Relaxed structures: TiN

One point defect at a time was put into strained TiN: N vacancy; Ti vacancy. The perfect cell has 32 atoms. Its lattice was held, and the atoms relaxed.

TiN (I4/mmm), under +3.6% of biaxial strain in the (001) plane, relaxed in PBE (VASP):
{"group": "I4/mmm", "cell": {"a": 3.113, "c": 4.184}, "sites": [["N", "2b", 0, 0, 0.5], ["Ti", "2a", 0, 0, 0]]}

A neutral N vacancy in TiN (I4/mmm), under +3.6% of biaxial strain in the (001) plane, 32-atom cell, relaxed in PBE (VASP):
{"group": "I4/mmm", "cell": {"a": 8.805, "c": 8.367}, "sites": [["N", "2b", 0, 0, 0.5], ["N", "4c", 0, 0.5, 0], ["N", "8h", 0.2494, 0.2494, 0], ["N", "16n", 0, 0.2477, 0.248], ["Ti", "4d", 0, 0.5, 0.25], ["Ti", "4e", 0, 0, 0.2597], ["Ti", "8f", 0.25, 0.25, 0.25], ["Ti", "8i", 0, 0.2663, 0], ["Ti", "8j", 0, 0.2497, 0.5]]}

A neutral Ti vacancy in TiN (I4/mmm), under +3.6% of biaxial strain in the (001) plane, 32-atom cell, relaxed in PBE (VASP):
{"group": "I4/mmm", "cell": {"a": 8.805, "c": 8.367}, "sites": [["N", "4d", 0, 0.5, 0.25], ["N", "4e", 0, 0, 0.2525], ["N", "8f", 0.25, 0.25, 0.25], ["N", "8i", 0, 0.2594, 0], ["N", "8j", 0, 0.2495, 0.5], ["Ti", "2b", 0, 0, 0.5], ["Ti", "4c", 0, 0.5, 0], ["Ti", "8h", 0.2448, 0.2448, 0], ["Ti", "16n", 0, 0.2423, 0.246]]}
